Relaxed structures: SrHfO3

The amount of N in SrHfO3 was varied, by putting it in place of one O atom (site 3 of 3) in cells of 40 and 20 atoms. In each cell the atoms and the lattice relaxed.

N substituting for O (site 3 of 3) in SrHfO3 (Cmcm), 4.17% N, spin-polarized, relaxed in r2SCAN (VASP):
{"group": "C2", "cell": {"a": 18.298, "b": 8.1, "c": 8.261, "beta": 116.82}, "sites": [["Hf", "4c", 0, 0.7517, 0.2491], ["Hf", "4c", 0.0001, 0.2492, 0.7433], ["Hf", "4c", 0.2496, 0.2515, 0.5012], ["Hf", "4c", 0.2497, 0.2506, 0.9983], ["N", "2a", 0, 0.2754, 0], ["O", "2a", 0, 0.7135, 0], ["O", "2b", 0, 0.2023, 0.5], ["O", "2b", 0, 0.7825, 0.5], ["O", "4c", 0.0203, 0.0005, 0.2306], ["O", "4c", 0.0208, 0.499, 0.7427], ["O", "4c", 0.1248, 0.7087, 0.3831], ["O", "4c", 0.1249, 0.794, 0.8727], ["O", "4c", 0.1255, 0.2934, 0.3939], ["O", "4c", 0.1259, 0.2043, 0.8659], ["O", "4c", 0.2282, 0.001, 0.4548], ["O", "4c", 0.2285, 0.5001, 0.9528], ["O", "4c", 0.2442, 0.7229, 0.244], ["O", "4c", 0.2457, 0.2745, 0.2459], ["Sr", "4c", 0.1259, 0.5011, 0.1234], ["Sr", "4c", 0.1262, 0.5064, 0.6209], ["Sr", "4c", 0.1264, 0.0002, 0.6184], ["Sr", "4c", 0.1265, 0.0041, 0.1141]]}

N substituting for O (site 3 of 3) in SrHfO3 (Cmcm), 4.17% N, spin-polarized, relaxed in PBEsol (VASP):
{"group": "C2", "cell": {"a": 18.234, "b": 8.071, "c": 8.227, "beta": 116.79}, "sites": [["Hf", "4c", 0.0001, 0.7521, 0.2488], ["Hf", "4c", 0.0001, 0.2493, 0.7435], ["Hf", "4c", 0.2497, 0.2517, 0.5016], ["Hf", "4c", 0.2498, 0.2509, 0.9981], ["N", "2a", 0, 0.2745, 0], ["O", "2a", 0, 0.7104, 0], ["O", "2b", 0, 0.1965, 0.5], ["O", "2b", 0, 0.7838, 0.5], ["O", "4c", 0.0211, 0.0005, 0.2287], ["O", "4c", 0.0218, 0.4991, 0.742], ["O", "4c", 0.1248, 0.7068, 0.3836], ["O", "4c", 0.1248, 0.7967, 0.8728], ["O", "4c", 0.1255, 0.2957, 0.3951], ["O", "4c", 0.1259, 0.2028, 0.8654], ["O", "4c", 0.2272, 0.001, 0.4501], ["O", "4c", 0.2278, 0.5003, 0.9482], ["O", "4c", 0.2439, 0.7175, 0.2438], ["O", "4c", 0.2454, 0.2778, 0.2455], ["Sr", "4c", 0.1255, 0.5005, 0.1231], ["Sr", "4c", 0.1262, 0.5075, 0.6201], ["Sr", "4c", 0.1264, 0.0063, 0.1124], ["Sr", "4c", 0.1266, 0.0008, 0.6186]]}

N substituting for O (site 3 of 3) in SrHfO3 (Cmcm), 8.33% N, spin-polarized, relaxed in r2SCAN (VASP):
20
Lattice="4.0398 -4.1506 -0.0007 4.0398 4.1506 0.0007 0 0.0014 8.1897" pbc="T T T"
N 2.279 0 0
O 5.617 0 0
Hf 6.067 2.009 0.003
O 4.041 -2.436 0.308
Sr 4.054 -0.04 2.097
O 5.716 2.031 2.058
O 2.355 2.191 2.054
Sr 4.121 4.065 2.087
O 4.046 -2.284 3.751
Hf 6.073 -2.05 4.094
O 2.211 0.001 4.095
O 5.821 0.001 4.095
Hf 6.073 2.051 4.096
O 4.046 2.286 4.439
Sr 4.121 -4.063 6.103
O 2.355 -2.19 6.136
O 5.716 -2.03 6.132
Sr 4.054 0.041 6.092
O 4.041 2.438 7.882
Hf 6.067 -2.008 8.187

N substituting for O (site 3 of 3) in SrHfO3 (Cmcm), 8.33% N, spin-polarized, relaxed in PBEsol (VASP):
20
Lattice="4.0353 -4.1407 0.0011 4.0353 4.1407 -0.0011 0 -0.0021 8.1183" pbc="T T T"
N 2.216 0 0
O 5.72 0 0
Hf 6.052 2.034 0.002
O 4.033 -2.328 0.384
O 5.65 2.048 2.038
O 2.419 2.144 2.032
Sr 4.047 -0.038 2.052
Sr 4.091 4.069 2.054
O 4.041 -2.244 3.659
Hf 6.065 -2.058 4.059
O 2.185 -0.001 4.059
O 5.859 -0.001 4.059
Hf 6.065 2.056 4.059
O 4.041 2.242 4.459
Sr 4.091 -4.071 6.065
O 2.419 -2.146 6.086
O 5.65 -2.05 6.081
Sr 4.047 0.036 6.067
O 4.033 2.326 7.734
Hf 6.052 -2.037 8.117
